Crystal record: PtCu3Sn4 (P2/m)

The starting structure is that of SnCu (P6_3/mmc), with 1/4 of the Cu replaced by Pt in one ordered arrangement.

PBE: plane-wave DFT, gave the structure
PET-OMat-S: machine-learned potential, relaxed for itself

Computing times, on virtual CPUs of a shared Intel Xeon (Granite Rapids) server
Method | k-points | One run
PBE | 7×9×5 | 4.4 min on 1 CPU
r2SCAN+SOC | 7×9×5 | 11 min on 4 CPUs
PET-OMat-S | n/a | under 1 s on 1 CPU
One run is the wall time to compute the 8-atom cell from scratch, at fixed geometry with those k-points, plus any analysis of its bands, orbitals and charges, which differs between methods.

The density of states is a broadened average over interpolated bands, and can be 20% or more from the value at the Fermi level itself.

data_PtCu3Sn4
_symmetry_space_group_name_H-M 'P2/m'
_symmetry_Int_Tables_number 10
_cell_length_a 5.219
_cell_length_b 4.218
_cell_length_c 7.191
_cell_angle_alpha 90
_cell_angle_beta 90.12
_cell_angle_gamma 90
loop_
_atom_site_label
_atom_site_fract_x
_atom_site_fract_y
_atom_site_fract_z
Cu1 0 0 0
Cu2 0 0.5 0.5
Cu3 0.5 0.5 0.5
Sn1 0.255 0 0.3404
Sn2 0.7546 0.5 0.1662
Pt1 0.5 0 0

At 0 K, PBE finds no imaginary vibration at the zone centre.

Property | Method and value
Formation energy (eV/atom) | PBE gives −0.168, PET-OMat-S gives −0.175
Volume per atom (Å³) | PBE gives 19.79, PET-OMat-S gives 19.82
Bulk modulus (GPa) | PBE gives 87, PET-OMat-S gives 85
Density of states at E_F (states/eV per atom) | PBE gives 0.36
Shear modulus (GPa) | PBE gives 34, PET-OMat-S gives 29
Highest phonon at Γ (cm⁻¹) | PBE gives 226, PET-OMat-S gives 235

It has no band gap in PBE.